In5Ga2P6As (R3m)

The starting structure is that of InP (F-43m), with 1/7 of the P replaced by As and 2/7 of the In replaced by Ga in one ordered arrangement.

How was it computed?
Structure relaxed by PBEsol in the program VASP. Also run on that structure: the hybrid HSE06 (VASP). Relaxed separately: the machine-learned potential SevenNet-l3i5.

Computing times, on virtual CPUs of a shared AMD EPYC server
Method | k-points | One run
PBEsol (VASP) | 8×8×8 | 2.9 min on 8 CPUs
r2SCAN (VASP) | 8×8×8 | 2.7 min on 12 CPUs
TASK (VASP) | 8×8×8 | 20 min on 8 CPUs
HSE06 (VASP) | 4×4×4 | 63 min on 16 CPUs
SevenNet-l3i5 | n/a | under 1 s on 1 CPU
One run is the wall time to compute the 14-atom cell from scratch, at fixed geometry with those k-points, plus any analysis of its bands, orbitals and charges, which differs between methods. Semilocal runs correct the energies, forces and stresses of HSE06 (VASP) for a coarse k-mesh, and a single run's time leaves them out.

The formation energy's elemental references include orthorhombic P. The HSE06 k-mesh is coarse, which can put its gap about 0.1 eV off.

Where are the atoms?
data_In5Ga2P6As
_symmetry_space_group_name_H-M 'R3m'
_symmetry_Int_Tables_number 160
_cell_length_a 4.088
_cell_length_b 4.088
_cell_length_c 70.389
_cell_angle_alpha 90
_cell_angle_beta 90
_cell_angle_gamma 120
loop_
_atom_site_label
_atom_site_fract_x
_atom_site_fract_y
_atom_site_fract_z
P1 0 0 0.0349
P2 0 0 0.7505
P3 0 0 0.1787
P4 0 0 0.8941
P5 0 0 0.6097
P6 0 0 0.3196
Ga1 0 0 0.427
Ga2 0 0 0.2862
As1 0 0 0.4617
In1 0 0 0.9989
In2 0 0 0.7143
In3 0 0 0.1428
In4 0 0 0.858
In5 0 0 0.5734

What is known of its stability?
At 0 K, SevenNet-l3i5 finds no imaginary vibration in a supercell of 56 atoms.

What does the calculation predict?
Method | Band gap (eV) | Formation energy (eV/atom) | Volume per atom (Å³) | Bulk modulus (GPa)
PBEsol | 0.12 | −0.220 | 24.26 | n/a
HSE06 | 0.95 | n/a | n/a | n/a
SevenNet-l3i5 | n/a | −0.248 | 25.26 | 60

The PBEsol gap is so narrow that the bands may be crossed or inverted.